Relaxed structures: InAl2PSb2

In InAl2PSb2, every Sb atom was replaced by N or Bi. Each began in the structure of InAl2PSb2, and the atoms and the lattice relaxed within its symmetry.

InAl2PSb2 (P3m1), relaxed in PBEsol (our DFT code):
{"group": "P3m1", "cell": {"a": 4.265, "c": 10.572}, "sites": [["Al", "1b", "1/3", "2/3", 0.6797], ["Al", "1c", "2/3", "1/3", 0.3391], ["In", "1a", 0, 0, 0.9779], ["P", "1a", 0, 0, 0.7369], ["Sb", "1b", "1/3", "2/3", 0.4274], ["Sb", "1c", "2/3", "1/3", 0.089]]}

InAl2PSb2 (P3m1), relaxed in LDA (VASP):
{"group": "P3m1", "cell": {"a": 4.242, "c": 10.507}, "sites": [["Al", "1b", "1/3", "2/3", 0.6803], ["Al", "1c", "2/3", "1/3", 0.3388], ["In", "1a", 0, 0, 0.978], ["P", "1a", 0, 0, 0.7373], ["Sb", "1b", "1/3", "2/3", 0.4275], ["Sb", "1c", "2/3", "1/3", 0.0882]]}

InAl2PN2 (P3m1), relaxed in r2SCAN (our DFT code):
{"group": "P3m1", "cell": {"a": 3.486, "c": 8.597}, "sites": [["Al", "1b", "1/3", "2/3", 0.6201], ["Al", "1c", "2/3", "1/3", 0.3375], ["In", "1a", 0, 0, 0.0307], ["N", "1b", "1/3", "2/3", 0.4008], ["N", "1c", "2/3", "1/3", 0.1221], ["P", "1a", 0, 0, 0.7389]]}

InAl2PN2 (P3m1), relaxed in PBEsol (our DFT code):
{"group": "P3m1", "cell": {"a": 3.478, "c": 8.596}, "sites": [["Al", "1b", "1/3", "2/3", 0.6196], ["Al", "1c", "2/3", "1/3", 0.3379], ["In", "1a", 0, 0, 0.0311], ["N", "1b", "1/3", "2/3", 0.3997], ["N", "1c", "2/3", "1/3", 0.1216], ["P", "1a", 0, 0, 0.7401]]}

InAl2PBi2 (P3m1), relaxed in PBEsol (our DFT code):
{"group": "P3m1", "cell": {"a": 4.34, "c": 10.861}, "sites": [["Al", "1b", "1/3", "2/3", 0.6847], ["Al", "1c", "2/3", "1/3", 0.3393], ["Bi", "1b", "1/3", "2/3", 0.431], ["Bi", "1c", "2/3", "1/3", 0.088], ["In", "1a", 0, 0, 0.9709], ["P", "1a", 0, 0, 0.7361]]}

InAl2PBi2 (P3m1), relaxed in LDA (VASP):
{"group": "P3m1", "cell": {"a": 4.32, "c": 10.803}, "sites": [["Al", "1b", "1/3", "2/3", 0.6854], ["Al", "1c", "2/3", "1/3", 0.3389], ["Bi", "1b", "1/3", "2/3", 0.4312], ["Bi", "1c", "2/3", "1/3", 0.0871], ["In", "1a", 0, 0, 0.9709], ["P", "1a", 0, 0, 0.7366]]}

InAl2PBi2 (P3m1), held on the lattice of InAl2PSb2, relaxed in r2SCAN (our DFT code):
{"group": "P3m1", "cell": {"a": 4.282, "c": 10.613}, "sites": [["Al", "1b", "1/3", "2/3", 0.6841], ["Al", "1c", "2/3", "1/3", 0.3399], ["Bi", "1b", "1/3", "2/3", 0.4304], ["Bi", "1c", "2/3", "1/3", 0.0889], ["In", "1a", 0, 0, 0.972], ["P", "1a", 0, 0, 0.7346]]}

InAl2PBi2 (P3m1), held on the lattice of InAl2PSb2, relaxed in PBEsol (our DFT code):
{"group": "P3m1", "cell": {"a": 4.265, "c": 10.572}, "sites": [["Al", "1b", "1/3", "2/3", 0.6867], ["Al", "1c", "2/3", "1/3", 0.3406], ["Bi", "1b", "1/3", "2/3", 0.4321], ["Bi", "1c", "2/3", "1/3", 0.0887], ["In", "1a", 0, 0, 0.9695], ["P", "1a", 0, 0, 0.7325]]}
